Relaxed structures: K3B6O10Cl

In K3B6O10Cl, one K atom in 9 was replaced by Cs or Ba. All runs used one cell of 60 atoms, in which the atoms and the lattice relaxed.

K3B6O10Cl (R3m), relaxed in B3LYP:
{"group": "R3m", "cell": {"a": 10.126, "c": 9.07}, "sites": [["B", "9b", 0.0345, 0.5172, 0.2204], ["B", "9b", 0.1754, 0.0877, 0.6703], ["Cl", "3a", 0, 0, 0.2038], ["K", "9b", 0.0259, 0.5129, 0.6697], ["O", "3a", 0, 0, 0.6668], ["O", "9b", 0.2202, 0.4404, 0.4894], ["O", "18c", 0.1009, 0.4337, 0.2584]]}

Cs substituting for K in K3B6O10Cl (R3m), 1 in 9, relaxed in HSE06:
60
Lattice="0.0348 -0.0201 -9.0647 -10.0865 -0.0313 0.0391 5.0704 8.7821 0" pbc="T T T"
B -5.008 1.341 -9.04
O -4.984 2.877 -9.016
B -6.311 3.643 -8.957
B -3.666 3.666 -9.04
O -5.149 0.847 -7.685
O -3.308 4.036 -7.685
O -6.684 3.859 -7.571
Cl -4.86 8.661 -7.255
B -2.202 4.59 -7.097
B -0.006 8.394 -7.097
B 2.334 4.507 -7.015
O -1.069 3.868 -6.895
O 1.186 7.774 -6.895
O 1.242 3.778 -6.663
O 2.42 5.818 -6.663
O -2.311 5.846 -6.598
O -1.148 7.861 -6.598
Cs -2.657 1.534 -6.072
K -7.36 1.506 -5.99
B 0.036 4.293 -6.038
K -4.985 5.621 -5.99
O 0.06 5.82 -5.984
B 1.371 6.605 -6.038
B -1.271 6.589 -5.903
O -0.13 3.777 -4.687
O 1.735 7.007 -4.687
O -1.631 6.797 -4.516
Cl -5.153 2.975 -4.095
B -0.03 2.578 -4.032
B -2.72 7.425 -3.97
B 2.823 7.519 -4.032
O -8.913 1.965 -3.755
O -6.158 6.737 -3.755
O -3.821 6.701 -3.642
O -2.643 8.741 -3.642
O -2.344 -0.006 -3.515
O -1.167 2.033 -3.515
B -8.745 0.736 -2.974
K -2.33 4.459 -2.99
K 2.334 4.507 -3.021
B -5.01 7.206 -2.974
K 0.043 8.57 -2.99
O -4.994 8.738 -2.946
B -1.29 0.745 -2.841
O -8.376 1.043 -1.609
O -5.092 6.732 -1.609
O -1.633 0.943 -1.447
Cl 0.021 5.843 -1.206
B -7.28 1.626 -1.031
B -5.048 5.491 -1.031
B -2.73 1.576 -0.92
O -6.165 0.893 -0.783
O -3.856 4.893 -0.783
O -3.836 0.853 -0.605
O -7.377 2.911 -0.596
O -2.657 2.896 -0.605
O -6.209 4.934 -0.596
K 0.053 2.725 -0.003
K -2.68 7.402 0.008
K 2.737 7.374 -0.003

Ba substituting for K in K3B6O10Cl (R3m), 1 in 9, spin-polarized, relaxed in HSE06:
60
Lattice="-0.0285 0.0165 -8.8924 -10.1229 0.011 -0.0321 5.0519 8.7502 0" pbc="T T T"
B -6.416 3.705 -8.906
O -5.041 0.975 -7.496
O -6.809 3.931 -7.525
O -3.365 3.878 -7.496
B -2.301 4.547 -6.955
B -0.037 8.469 -6.955
B 2.228 4.547 -6.95
Cl -5.039 8.743 -6.889
O -2.379 5.863 -6.655
O -1.216 7.879 -6.655
O -1.212 3.814 -6.568
O 1.129 3.817 -6.618
O 2.311 5.864 -6.618
O 1.143 7.893 -6.568
Ba -2.652 1.531 -6.107
K -7.421 1.596 -5.959
K -5.093 5.628 -5.959
B -0.02 4.331 -5.889
O -0.033 5.853 -5.944
B -1.363 6.62 -5.932
B 1.291 6.602 -5.889
O -1.746 6.842 -4.561
O 0.006 3.887 -4.512
O 1.689 6.801 -4.512
Cl -4.955 2.861 -4.324
B -0.003 2.633 -3.954
B 2.77 7.436 -3.954
B -2.827 7.466 -3.993
O -7.786 0.03 -3.656
O -2.361 0.017 -3.677
O -1.195 2.036 -3.677
O -3.919 6.728 -3.656
O 1.17 2.056 -3.59
O 3.857 6.709 -3.59
O -0.01 0.006 -2.989
B -8.821 0.775 -2.943
B -1.353 0.781 -2.91
K -2.367 4.482 -2.929
K 2.297 4.507 -2.918
B -5.082 7.252 -2.943
K -0.013 8.559 -2.929
O -8.443 0.975 -1.557
O -1.676 0.968 -1.553
O -5.066 6.825 -1.557
Cl -0.016 5.843 -1.139
B -7.359 1.61 -1.005
B -5.074 5.568 -1.005
O -3.954 0.897 -0.772
O -2.754 2.976 -0.772
B -2.689 1.553 -0.737
O -7.424 2.938 -0.723
O -6.256 4.96 -0.723
O -6.281 0.875 -0.636
O -3.898 5.002 -0.636
K -0.047 2.688 -0.062
K 2.7 7.447 -0.062
B -5.056 1.39 -0.028
O -5.078 2.932 -0.036
B -3.732 3.684 -0.028
K -2.73 7.41 -0.037

Ba substituting for K in K3B6O10Cl (R3m), 1 in 9, spin-polarized, relaxed in PBEsol:
60
Lattice="-0.0273 0.0158 -8.8464 -10.1039 0.0106 -0.0306 5.0428 8.7344 0" pbc="T T T"
B -6.401 3.696 -8.863
O -5.031 1.003 -7.45
O -6.764 3.905 -7.469
O -3.384 3.856 -7.45
B -2.31 4.53 -6.92
B 2.242 4.528 -6.909
B -0.036 8.47 -6.92
Cl -5.042 8.734 -6.802
O 1.135 3.791 -6.585
O -2.393 5.856 -6.625
O 2.327 5.855 -6.585
O -1.225 7.879 -6.625
O -1.213 3.791 -6.542
O 1.153 7.889 -6.542
Ba -2.653 1.532 -6.053
O -0.032 5.841 -5.954
K -7.399 1.599 -5.912
B -0.019 4.323 -5.866
K -5.084 5.608 -5.912
B -1.359 6.607 -5.909
B 1.289 6.59 -5.866
O 0.004 3.911 -4.477
O -1.717 6.814 -4.527
O 1.658 6.776 -4.477
Cl -4.925 2.844 -4.306
B -2.808 7.444 -3.971
B -0.003 2.643 -3.933
B 2.752 7.415 -3.933
O -2.373 0.02 -3.659
O -1.204 2.046 -3.659
O -7.754 0.033 -3.639
O -8.923 2.076 -3.606
O -6.259 6.69 -3.606
O -3.906 6.699 -3.639
O -0.011 0.006 -3.012
B -8.805 0.774 -2.933
B -1.347 0.778 -2.901
K -2.351 4.482 -2.914
K 2.256 4.52 -2.877
B -5.073 7.239 -2.933
K -0.014 8.529 -2.914
O -1.645 0.95 -1.53
O -8.454 0.958 -1.536
O -5.057 6.842 -1.536
Cl -0.025 5.838 -1.116
B -7.358 1.599 -0.998
B -5.064 5.573 -0.998
O -3.934 0.876 -0.774
O -2.725 2.969 -0.774
B -2.671 1.542 -0.737
O -7.427 2.935 -0.718
O -6.255 4.965 -0.718
O -6.268 0.856 -0.647
O -3.876 5 -0.647
O -5.065 2.924 -0.079
B -5.043 1.387 -0.04
K -0.049 2.671 -0.041
B -3.723 3.674 -0.04
K -2.734 7.401 -0.021
K 2.705 7.441 -0.041

Ba substituting for K in K3B6O10Cl (R3m), 1 in 9, spin-polarized, relaxed in r2SCAN:
60
Lattice="-0.0274 0.0158 -8.7975 -10.1183 0.0059 -0.0305 5.054 8.7538 0" pbc="T T T"
B -6.406 3.698 -8.815
O -5.054 0.995 -7.403
O -6.776 3.912 -7.423
O -3.388 3.879 -7.403
B -2.31 4.546 -6.884
B 2.248 4.538 -6.868
B -0.038 8.481 -6.884
Cl -5.027 8.738 -6.776
O -2.387 5.866 -6.582
O -1.219 7.888 -6.582
O -1.209 3.811 -6.52
O 1.141 3.807 -6.546
O 2.328 5.862 -6.546
O 1.149 7.896 -6.52
Ba -2.66 1.536 -6.026
K -7.416 1.594 -5.898
K -5.088 5.625 -5.898
O -0.028 5.852 -5.913
B -1.357 6.619 -5.87
B -0.018 4.332 -5.835
B 1.294 6.603 -5.835
O -1.716 6.827 -4.49
O -0.007 3.909 -4.45
O 1.665 6.806 -4.45
Cl -4.981 2.876 -4.225
B -0.008 2.645 -3.906
B 2.759 7.438 -3.906
B -2.809 7.457 -3.947
O -7.772 0.025 -3.623
O -2.374 0.017 -3.62
O -1.202 2.047 -3.62
O 1.173 2.062 -3.566
O -3.907 6.718 -3.623
O 3.855 6.707 -3.566
O -0.009 0.005 -2.988
B -8.818 0.77 -2.92
B -1.349 0.779 -2.865
K -2.357 4.492 -2.908
K 2.312 4.501 -2.912
B -5.076 7.252 -2.92
K -0.014 8.549 -2.908
O -1.64 0.947 -1.499
O -8.46 0.964 -1.528
O -5.065 6.844 -1.528
Cl -0.014 5.844 -1.092
B -7.364 1.602 -0.997
B -5.069 5.576 -0.997
O -3.936 0.88 -0.762
O -2.731 2.969 -0.762
O -6.274 0.864 -0.654
B -2.666 1.539 -0.701
O -7.428 2.934 -0.715
O -6.255 4.966 -0.715
O -3.885 5.001 -0.654
K -0.036 2.702 -0.066
O -5.07 2.927 -0.072
K 2.696 7.434 -0.066
B -5.05 1.386 -0.042
B -3.725 3.68 -0.042
K -2.733 7.414 -0.035

Ba substituting for K in K3B6O10Cl (R3m), 1 in 9, spin-polarized, relaxed in B3LYP:
60
Lattice="-0.0274 0.0158 -8.9863 -10.181 0.0101 -0.031 5.0818 8.802 0" pbc="T T T"
O -5.136 2.965 -9.001
B -6.455 3.727 -8.998
O -5.074 0.961 -7.582
O -3.369 3.913 -7.582
O -6.865 3.963 -7.618
B -2.308 4.579 -7.028
B 2.236 4.577 -7.027
B -0.038 8.511 -7.028
Cl -5.049 8.783 -6.979
O 1.134 3.847 -6.687
O -2.385 5.896 -6.719
O 2.318 5.896 -6.687
O -1.217 7.92 -6.719
O -1.217 3.844 -6.636
O 1.144 7.934 -6.636
Ba -2.661 1.537 -6.169
K -7.463 1.604 -6.014
K -5.121 5.661 -6.014
O -0.032 5.886 -5.986
B -1.373 6.661 -5.988
B -0.019 4.352 -5.948
B 1.303 6.642 -5.948
O 0.008 3.89 -4.572
O 1.717 6.85 -4.572
O -1.77 6.89 -4.619
Cl -4.99 2.881 -4.374
B -0.001 2.641 -3.998
B -2.847 7.511 -4.035
B 2.794 7.483 -3.998
O -7.836 0.025 -3.691
O -2.367 0.013 -3.715
O -1.195 2.043 -3.715
O -3.94 6.773 -3.691
O 1.172 2.062 -3.628
O 3.882 6.756 -3.628
O -10.189 0.015 -3.031
B -8.868 0.779 -2.971
B -5.109 7.29 -2.971
B -1.366 0.788 -2.937
K -2.382 4.505 -2.947
K 2.316 4.531 -2.947
K -0.011 8.612 -2.947
O -8.475 0.989 -1.586
O -1.703 0.983 -1.584
O -5.094 6.845 -1.586
Cl -0.014 5.876 -1.171
B -7.395 1.622 -1.018
B -5.102 5.594 -1.018
O -3.98 0.909 -0.77
O -2.777 2.992 -0.77
B -2.708 1.564 -0.747
O -7.459 2.952 -0.73
O -6.286 4.983 -0.73
O -6.317 0.885 -0.64
O -3.925 5.028 -0.64
K -0.039 2.712 -0.064
K 2.714 7.48 -0.064
B -5.088 1.393 -0.024
B -3.75 3.709 -0.024
K -2.75 7.456 -0.024
